Cubic Fe2HfO4 from first principles

Fe2HfO4 was modelled from Fe2TiO4 (Fd-3m) by replacing Ti by Hf.

How was it computed?
The geometry is from PBE (GPAW, 800 eV cutoff) under symmetry constraints. Values from the machine-learned potential PET-OMat-S follow a separate relaxation.

Computing times, on virtual CPUs of a shared server
Method | k-points | One run
PBE (GPAW) | 7×7×7 | 2.4 min on 8 CPUs
PET-OMat-S | n/a | under 1 s on 1 CPU
One run is the wall time to compute the 14-atom cell from scratch, at fixed geometry with those k-points, plus any analysis of its bands, orbitals and charges, which differs between methods.

The density of states is a broadened average over interpolated bands, and can be 20% or more from the value at the Fermi level itself. PBE often misses the gap of magnetic compounds like this one. Bulk Fe2HfO4 was computed with parallel spins. At its relaxed geometry under PBE, one antiparallel start ends about 155 meV per magnetic atom higher, and no other order was tried.

What does the calculation predict?
Property | Method and value
Formation energy (eV/atom) | PBE gives −1.825
Spin moment per atom (μB) | PBE gives 1.14
Volume per atom (Å³) | PBE gives 12.05, PET-OMat-S gives 12.44
Bulk modulus (GPa) | PET-OMat-S gives 138
Density of states within 0.4 eV of E_F (states/eV per atom) | PBE gives 0.56

It has no band gap in PBE, and the states at the Fermi level are mainly Fe d.

What is known of its stability?
At 0 K, PET-OMat-S finds no imaginary vibration at the zone centre.

Where are the atoms?
The crystal is cubic, Fd-3m (No. 227, origin choice 1), with a = 8.771 Å. Its sites are O 32e (0.130, 0.130, 0.370); Hf 8b (0, 0, 1/2); Fe 16c (0.125, 0.125, 0.125).